Computed properties of MgCd3S3Se (Fmm2)

MgCd3S3Se was derived from Cd4S3Se (Pmmm; itself made from CdS by substitution) by replacing 25% of the Cd by Mg in an ordered pattern, then rearranging the Mg and Cd atoms into a pattern of space group Fmm2.

Method
The geometry is from HSE06 (VASP, 450 eV cutoff) under symmetry constraints. Values from r2SCAN (VASP) and the machine-learned potential MACE-MPA-0 follow a separate relaxation.

Computing times, on virtual CPUs of a shared Intel Xeon server
Method | k-points | One run
HSE06 (VASP) | 2×2×2 | 8.2 min on 16 CPUs
r2SCAN (VASP) | 6×6×6 | 4.8 min on 8 CPUs
SCAN+rVV10 (VASP) | 6×6×6 | 7.2 min on 6 CPUs
MACE-MPA-0 | n/a | under 1 s on 1 CPU
One run is the wall time to compute the 16-atom cell from scratch, at fixed geometry with those k-points, plus any analysis of its bands, orbitals and charges, which differs between methods. Semilocal runs correct the energies, forces and stresses of HSE06 (VASP) for a coarse k-mesh, and a single run's time leaves them out.

The formation energy's elemental references include the S8 molecule. The HSE06 k-mesh is coarse, which can put its gap about 0.1 eV off.

Properties
Band gap (eV): HSE06 gives 0.84, r2SCAN gives 0.38
Formation energy (eV/atom): HSE06 gives −0.812, r2SCAN gives −0.904, MACE-MPA-0 gives −0.701
Volume per atom (Å³): HSE06 gives 20.39, r2SCAN gives 20.43, MACE-MPA-0 gives 20.92
Bulk modulus (GPa): MACE-MPA-0 gives 68

In HSE06 the valence edge is mainly Se p and S p; the conduction edge is mainly Cd s. Local-orbital WC in the program SIESTA disagrees on the band gap, giving 0.00 eV. PBEsol in the program VASP disagrees on the band gap, giving 0.00 eV.

Stability
At 0 K, MACE-MPA-0 finds no imaginary vibration in a supercell of 64 atoms. In HSE06 another ordering, of space group Fmmm, lies 3 meV/atom lower.

Structure
Orthorhombic, Fmm2 (No. 42), with a = 7.717 Å, b = 10.939 Å, c = 15.457 Å
S 8d (0.248, 0, 0.1266), 8c (0, 0.2592, 0.2497), 8d (0.257, 0, 0.3733)
Se 8c (0, 0.2544, 0.4998)
Mg 4a (0, 0, 0.0022), 4a (0, 0, 0.7491)
Cd 4a (0, 0, 0.4989), 8b (1/4, 1/4, 0.1295), 4a (0, 0, 0.2516), 8b (1/4, 1/4, 0.3702)